Relaxed structures: In3NP2

Biaxial strain was applied to In3NP2 in the (001) plane. Positive strain is tensile. Indices refer to the conventional cell of the ordered crystal (Pm). The atoms and the rest of the lattice relaxed, so that the only stress is the imposed one.

In3NP2 (Pm), -0.8% biaxial strain in the (001) plane, relaxed in r2SCAN (VASP) (doubtful: the result may have an error that comes from the set-up or the analysis):
{"group": "Pm", "cell": {"a": 6.804, "b": 3.926, "c": 9.721, "beta": 90.8}, "sites": [["In", "1a", 0.0278, 0, 0.9921], ["In", "1a", 0.3434, 0, 0.7117], ["In", "1a", 0.6322, 0, 0.3029], ["In", "1b", 0.2035, 0.5, 0.3351], ["In", "1b", 0.473, 0.5, 0.0109], ["In", "1b", 0.8315, 0.5, 0.6516], ["N", "1a", 0.3394, 0, 0.9364], ["N", "1b", 0.4921, 0.5, 0.236], ["P", "1a", 0.0035, 0, 0.2502], ["P", "1a", 0.6461, 0, 0.5648], ["P", "1b", 0.1843, 0.5, 0.597], ["P", "1b", 0.8232, 0.5, 0.9113]]}

In3NP2 (Pm), -0.8% biaxial strain in the (001) plane, relaxed in PBEsol (VASP) (doubtful: the result may have an error that comes from the set-up or the analysis):
{"group": "Pm", "cell": {"a": 6.77, "b": 3.909, "c": 9.686, "beta": 90.86}, "sites": [["In", "1a", 0.0277, 0, 0.9923], ["In", "1a", 0.3433, 0, 0.713], ["In", "1a", 0.6317, 0, 0.3026], ["In", "1b", 0.2044, 0.5, 0.3352], ["In", "1b", 0.4731, 0.5, 0.0109], ["In", "1b", 0.8316, 0.5, 0.6507], ["N", "1a", 0.3398, 0, 0.9373], ["N", "1b", 0.4928, 0.5, 0.2358], ["P", "1a", 0.0031, 0, 0.2506], ["P", "1a", 0.6443, 0, 0.5643], ["P", "1b", 0.1853, 0.5, 0.5969], ["P", "1b", 0.823, 0.5, 0.9105]]}

In3NP2 (Pm), -1.6% biaxial strain in the (001) plane, relaxed in r2SCAN (VASP) (doubtful: the result may have an error that comes from the set-up or the analysis):
{"group": "Pm", "cell": {"a": 6.749, "b": 3.895, "c": 9.768, "beta": 90.85}, "sites": [["In", "1a", 0.0271, 0, 0.9924], ["In", "1a", 0.3441, 0, 0.7131], ["In", "1a", 0.6329, 0, 0.3031], ["In", "1b", 0.2039, 0.5, 0.3364], ["In", "1b", 0.4731, 0.5, 0.0119], ["In", "1b", 0.8311, 0.5, 0.6517], ["N", "1a", 0.3397, 0, 0.9364], ["N", "1b", 0.4925, 0.5, 0.2357], ["P", "1a", 0.0039, 0, 0.2491], ["P", "1a", 0.6448, 0, 0.5635], ["P", "1b", 0.1848, 0.5, 0.5967], ["P", "1b", 0.8222, 0.5, 0.9099]]}

In3NP2 (Pm), -1.6% biaxial strain in the (001) plane, relaxed in PBEsol (VASP) (doubtful: the result may have an error that comes from the set-up or the analysis):
{"group": "Pm", "cell": {"a": 6.716, "b": 3.878, "c": 9.737, "beta": 90.92}, "sites": [["In", "1a", 0.0268, 0, 0.9927], ["In", "1a", 0.3438, 0, 0.7147], ["In", "1a", 0.6326, 0, 0.3028], ["In", "1b", 0.2051, 0.5, 0.3366], ["In", "1b", 0.4732, 0.5, 0.012], ["In", "1b", 0.8312, 0.5, 0.6505], ["N", "1a", 0.3399, 0, 0.9373], ["N", "1b", 0.4932, 0.5, 0.2355], ["P", "1a", 0.0038, 0, 0.2495], ["P", "1a", 0.6426, 0, 0.5629], ["P", "1b", 0.186, 0.5, 0.5966], ["P", "1b", 0.8218, 0.5, 0.9089]]}

In3NP2 (Pm), -2.4% biaxial strain in the (001) plane, relaxed in r2SCAN (VASP) (doubtful: the result may have an error that comes from the set-up or the analysis):
{"group": "Pm", "cell": {"a": 6.694, "b": 3.863, "c": 9.817, "beta": 90.91}, "sites": [["In", "1a", 0.0264, 0, 0.9928], ["In", "1a", 0.3447, 0, 0.7145], ["In", "1a", 0.6337, 0, 0.3033], ["In", "1b", 0.2045, 0.5, 0.3378], ["In", "1b", 0.4732, 0.5, 0.0129], ["In", "1b", 0.8306, 0.5, 0.6518], ["N", "1a", 0.34, 0, 0.9363], ["N", "1b", 0.4928, 0.5, 0.2355], ["P", "1a", 0.0045, 0, 0.248], ["P", "1a", 0.6433, 0, 0.5621], ["P", "1b", 0.1853, 0.5, 0.5965], ["P", "1b", 0.821, 0.5, 0.9085]]}

In3NP2 (Pm), -2.4% biaxial strain in the (001) plane, relaxed in PBEsol (VASP) (doubtful: the result may have an error that comes from the set-up or the analysis):
{"group": "Pm", "cell": {"a": 6.661, "b": 3.846, "c": 9.788, "beta": 91.0}, "sites": [["In", "1a", 0.0259, 0, 0.9929], ["In", "1a", 0.3444, 0, 0.7162], ["In", "1a", 0.6337, 0, 0.3031], ["In", "1b", 0.2059, 0.5, 0.3381], ["In", "1b", 0.4734, 0.5, 0.0132], ["In", "1b", 0.8306, 0.5, 0.6505], ["N", "1a", 0.3402, 0, 0.9373], ["N", "1b", 0.4937, 0.5, 0.2353], ["P", "1a", 0.0046, 0, 0.2483], ["P", "1a", 0.6407, 0, 0.5615], ["P", "1b", 0.1866, 0.5, 0.5964], ["P", "1b", 0.8204, 0.5, 0.9073]]}

In3NP2 (Pm), -2.4% biaxial strain in the (001) plane, other dimensions held, relaxed in r2SCAN (VASP) (doubtful: the result may have an error that comes from the set-up or the analysis):
{"group": "Pm", "cell": {"a": 6.694, "b": 3.863, "c": 9.669, "beta": 90.81}, "sites": [["In", "1a", 0.0262, 0, 0.9925], ["In", "1a", 0.3451, 0, 0.7139], ["In", "1a", 0.633, 0, 0.3019], ["In", "1b", 0.2047, 0.5, 0.3372], ["In", "1b", 0.4727, 0.5, 0.0117], ["In", "1b", 0.831, 0.5, 0.6506], ["N", "1a", 0.3399, 0, 0.9375], ["N", "1b", 0.4931, 0.5, 0.2357], ["P", "1a", 0.0039, 0, 0.2499], ["P", "1a", 0.6439, 0, 0.5623], ["P", "1b", 0.1854, 0.5, 0.5973], ["P", "1b", 0.8211, 0.5, 0.9094]]}

In3NP2 (Pm), -2.4% biaxial strain in the (001) plane, other dimensions held, relaxed in PBEsol (VASP) (doubtful: the result may have an error that comes from the set-up or the analysis):
{"group": "Pm", "cell": {"a": 6.661, "b": 3.846, "c": 9.637, "beta": 90.77}, "sites": [["In", "1a", 0.0255, 0, 0.9929], ["In", "1a", 0.3449, 0, 0.7157], ["In", "1a", 0.6326, 0, 0.3016], ["In", "1b", 0.2058, 0.5, 0.3374], ["In", "1b", 0.4728, 0.5, 0.0117], ["In", "1b", 0.8312, 0.5, 0.6492], ["N", "1a", 0.3399, 0, 0.9386], ["N", "1b", 0.494, 0.5, 0.2354], ["P", "1a", 0.0038, 0, 0.2504], ["P", "1a", 0.6418, 0, 0.5617], ["P", "1b", 0.187, 0.5, 0.5972], ["P", "1b", 0.8208, 0.5, 0.9082]]}
